Relaxed structures: LaRu2Zn2C

In LaRu2Zn2C, every Zn atom was replaced by Cu, Ga or In. Each began in the structure of LaRu2Zn2C, and the atoms and the lattice relaxed within its symmetry.

LaRu2Zn2C (P4/mmm), relaxed in r2SCAN+SOC:
{"group": "P4/mmm", "cell": {"a": 4.109, "c": 5.617}, "sites": [["C", "1b", 0, 0, 0.5], ["La", "1a", 0, 0, 0], ["Ru", "2e", 0, 0.5, 0.5], ["Zn", "2h", 0.5, 0.5, 0.2243]]}

LaRu2Cu2C (P4/mmm), relaxed in PBEsol:
{"group": "P4/mmm", "cell": {"a": 4.023, "c": 5.524}, "sites": [["C", "1b", 0, 0, 0.5], ["Cu", "2h", 0.5, 0.5, 0.215], ["La", "1a", 0, 0, 0], ["Ru", "2e", 0, 0.5, 0.5]]}

LaRu2Cu2C (P4/mmm), relaxed in r2SCAN+SOC:
{"group": "P4/mmm", "cell": {"a": 4.052, "c": 5.573}, "sites": [["C", "1b", 0, 0, 0.5], ["Cu", "2h", 0.5, 0.5, 0.2157], ["La", "1a", 0, 0, 0], ["Ru", "2e", 0, 0.5, 0.5]]}

LaRu2Cu2C (P4/mmm), relaxed in HSE06:
{"group": "P4/mmm", "cell": {"a": 4.051, "c": 5.55}, "sites": [["C", "1b", 0, 0, 0.5], ["Cu", "2h", 0.5, 0.5, 0.2189], ["La", "1a", 0, 0, 0], ["Ru", "2e", 0, 0.5, 0.5]]}

LaRu2Ga2C (P4/mmm), unstable to distortion according to a learned potential, relaxed in PBEsol:
{"group": "P4/mmm", "cell": {"a": 4.087, "c": 5.636}, "sites": [["C", "1b", 0, 0, 0.5], ["Ga", "2h", 0.5, 0.5, 0.2242], ["La", "1a", 0, 0, 0], ["Ru", "2e", 0, 0.5, 0.5]]}

LaRu2Ga2C (P4/mmm), unstable to distortion according to a learned potential, relaxed in r2SCAN+SOC:
{"group": "P4/mmm", "cell": {"a": 4.117, "c": 5.687}, "sites": [["C", "1b", 0, 0, 0.5], ["Ga", "2h", 0.5, 0.5, 0.2262], ["La", "1a", 0, 0, 0], ["Ru", "2e", 0, 0.5, 0.5]]}

LaRu2Ga2C (P4/mmm), unstable to distortion according to a learned potential, relaxed in HSE06:
{"group": "P4/mmm", "cell": {"a": 4.096, "c": 5.713}, "sites": [["C", "1b", 0, 0, 0.5], ["Ga", "2h", 0.5, 0.5, 0.2298], ["La", "1a", 0, 0, 0], ["Ru", "2e", 0, 0.5, 0.5]]}

LaRu2In2C (P4/mmm), unstable to distortion according to a learned potential, relaxed in PBEsol:
{"group": "P4/mmm", "cell": {"a": 4.162, "c": 6.197}, "sites": [["C", "1b", 0, 0, 0.5], ["In", "2h", 0.5, 0.5, 0.2257], ["La", "1a", 0, 0, 0], ["Ru", "2e", 0, 0.5, 0.5]]}

LaRu2In2C (P4/mmm), unstable to distortion according to a learned potential, relaxed in r2SCAN+SOC:
{"group": "P4/mmm", "cell": {"a": 4.195, "c": 6.259}, "sites": [["C", "1b", 0, 0, 0.5], ["In", "2h", 0.5, 0.5, 0.2279], ["La", "1a", 0, 0, 0], ["Ru", "2e", 0, 0.5, 0.5]]}

LaRu2In2C (P4/mmm), unstable to distortion according to a learned potential, relaxed in HSE06:
{"group": "P4/mmm", "cell": {"a": 4.171, "c": 6.269}, "sites": [["C", "1b", 0, 0, 0.5], ["In", "2h", 0.5, 0.5, 0.2296], ["La", "1a", 0, 0, 0], ["Ru", "2e", 0, 0.5, 0.5]]}
